Crystal record: Mn7Fe2O6 (C2/m)

This crystal was modelled from Ti7Ga2O6 (C2/m) by replacing Ti by Mn, then replacing Ga by Fe.

Method
The DFT code relaxed the cell in r2SCAN, with the DFT code's soft PAW datasets, plane waves to 500 eV, Gaussian smearing of 0.1 eV. A copy was also relaxed with the hybrid HSE06.

Computing times, on virtual CPUs of a shared Intel Xeon server
Method | k-points | One run
r2SCAN | 10×5×10 | 3.3 min on 6 CPUs
r2SCAN+rVV10 | 10×5×10 | 2.1 min on 6 CPUs
HSE06 | 10×5×10 | 6.3 min on 16 CPUs
One run is the wall time to compute the 15-atom cell from scratch, at fixed geometry with those k-points, plus any analysis of its bands, orbitals and charges, which differs between methods.

A machine-learned potential finds that this structure, once disturbed, distorts and gains at least 96 meV per atom. r2SCAN tends to overstate a metal's moments. The formation energy's elemental references include antiferromagnetic fcc Mn. HSE06 tends to make a metal's bands too wide and its moments too large, so a GGA is often nearer to measurement. The density of states is a broadened average over interpolated bands, and can be 20% or more from the value at the Fermi level itself. Bulk Mn7Fe2O6 was computed with parallel spins. At its relaxed geometry under PBEsol, the lower of two antiparallel starts ends within 15 meV per magnetic atom, so the true order is left open. That test may not hold for r2SCAN, which finds much larger moments. A review of the runs doubts the volume per atom, density of states, spin moment per atom and formation energy from HSE06, as the run may have ended in a false, metastable or unconverged electronic or spin state.

Properties
Property | Method and value
Formation energy (eV/atom) | r2SCAN gives −1.274, HSE06 gives −1.139
Spin moment per atom (μB) | r2SCAN gives 2.15, HSE06 gives 2.24
Volume per atom (Å³) | r2SCAN gives 11.72, HSE06 gives 12.32
Density of states within 0.4 eV of E_F (states/eV per atom) | r2SCAN gives 0.33, HSE06 gives 0.14

It has no band gap in r2SCAN, and the states at the Fermi level are mainly Mn d and Fe d. It has none in HSE06 either. PBEsol in a DFT program disagrees on the density of states within 0.4 eV of E_F, giving 0.66 states/eV per atom. The machine-learned potential PET-OMat-S disagrees on the volume per atom, giving 14.59 Å³. PBEsol+DMFT in the program w2dynamics has no result, as it moved more charge than its fixed density allows.

Stability
At 0 K, the machine-learned potential PET-OMat-S finds it unstable, with imaginary vibration at the zone centre (down to 52i cm⁻¹).

Structure
The crystal is monoclinic (C2/m). Its primitive cell in extended XYZ format, in Å:
15
Lattice="0 2.8465 0 -2.1151 0 7.0519 8.7921 -1.4233 -0.105" pbc="T T T"
O 4.063 0 1.092
O 2.614 1.423 5.855
O 4.384 0 3.695
O 2.293 1.423 3.252
O 5.54 0 6.297
O 1.137 1.423 0.65
Mn 0 0 0
Mn 2.349 0 4.541
Mn 4.328 1.423 2.406
Mn 5.937 0 0.269
Mn 0.74 1.423 6.678
Mn 6.173 0 4.357
Mn 0.504 1.423 2.59
Fe -0.433 0 4.635
Fe 7.11 1.423 2.312